Relaxed structures: Li2UN2

Films of Li2UN2 with (11-20) faces were cut to different thicknesses. Each has the bulk's composition, and bare surfaces. Indices refer to the conventional cell of the ordered crystal (P-3m1). The in-plane lattice was held at the bulk's, and all atoms relaxed.

The (11-20) surface of Li2UN2 (P-3m1), 3.4 Å film, spin-polarized, relaxed in r2SCAN:
10
Lattice="5.5477 0 0 0 6.0231 0 0 0 14.7241" pbc="T T F"
Li 3.275 0.971 6.479
Li 2.272 5.053 6.479
U 0 3.012 6.555
N 1.237 1.1 6.849
N 4.31 4.923 6.849
N 4.31 1.912 7.875
N 1.237 4.111 7.875
U 0 0 8.169
Li 2.272 2.041 8.245
Li 3.275 3.982 8.245

The (11-20) surface of Li2UN2 (P-3m1), 6.9 Å film, spin-polarized, relaxed in r2SCAN:
20
Lattice="5.5477 0 0 0 6.0231 0 0 0 18.1723" pbc="T T F"
Li 3.155 1.137 6.421
Li 2.393 4.886 6.421
U 0 3.012 6.494
N 1.222 1.194 6.756
N 4.325 4.829 6.756
U 0 0 8.1
N 4.324 2.022 8.124
N 1.224 4.001 8.124
Li 2.152 2.065 8.282
Li 3.395 3.959 8.282
Li 3.395 0.947 9.89
Li 2.152 5.076 9.89
N 1.224 0.99 10.048
N 4.324 5.033 10.048
U 0 3.012 10.072
N 4.325 1.817 11.416
N 1.222 4.206 11.416
U 0 0 11.678
Li 2.393 1.874 11.752
Li 3.155 4.149 11.752
